Computed properties of In8P3As4Sb (Pm)

This crystal was built from Ga8P3As4Sb (Pm; itself made from Ga2PAs by substitution) by replacing Ga by Al, then replacing Al by In.

We optimised the atoms and lattice with plane-wave r2SCAN in our DFT code, keeping the symmetry. For comparison we relaxed it with the hybrid HSE06 (our DFT code) and PBEsol (our DFT code).

Computing times, on virtual CPUs of a shared AMD EPYC server
Method | k-points | One run
r2SCAN (our DFT code) | 3×5×2 | 1.7 min on 1 CPU
PBEsol (our DFT code) | 3×5×2 | 63 s on 1 CPU
r2SCAN+D3(BJ)-ATM (our DFT code) | 3×5×2 | 39 s on 2 CPUs
PBEsol0 (our DFT code) | 2×4×1 | 75 s on 2 CPUs
HSE06 (our DFT code) | 2×4×1 | 69 s on 2 CPUs
One run is the wall time to compute the 16-atom cell from scratch, at fixed geometry with those k-points, plus any analysis of its bands, orbitals and charges, which differs between methods. Semilocal runs correct the energies, forces and stresses of PBEsol0 (our DFT code) and HSE06 (our DFT code) for a coarse k-mesh, and a single run's time leaves them out.

Spin-orbit coupling is left out of the properties listed below, though the crystal holds Sb. The formation energy's elemental references include orthorhombic P. The HSE06 k-mesh is coarse, which can put its gap about 0.1 eV off.

The crystal is monoclinic (Pm). Its primitive cell in POSCAR format:
In8P3As4Sb
1.0
7.4528 0 -0.0055
0 4.3095 0
-2.4947 0 14.0565
P In As Sb
3 8 4 1
Direct
0.6869 0 0.0612
0.1878 0.5 0.0625
0.6858 0.5 0.562
0.0006 0 0.0056
0.2528 0 0.7619
0.5165 0 0.4976
0.7474 0 0.2422
0.9782 0.5 0.4931
0.2497 0.5 0.2464
0.5034 0.5 0.0061
0.7507 0.5 0.7468
0.4401 0 0.3093
0.9342 0 0.8165
0.4447 0.5 0.8187
0.9327 0.5 0.306
0.1886 0 0.5639

Property | r2SCAN | HSE06 | PBEsol
Band gap (eV) | 0.02 | 0.34 | 0.00
Formation energy (eV/atom) | −0.343 | −0.315 | −0.162
Volume per atom (Å³) | 28.21 | 28.15 | 27.88
Bulk modulus (GPa) | n/a | n/a | 57

The r2SCAN gap is so narrow that the bands may be crossed or inverted. The hybrid PBEsol0 in our DFT code disagrees on the band gap, giving 1.04 eV. SCAN+rVV10 in the program VASP has no result, as its relaxation didn't settle in 14 steps. The tight-binding model GFN1-xTB has no result, as it failed a test of convergence.

At 0 K, PBEsol finds no imaginary vibration at the zone centre.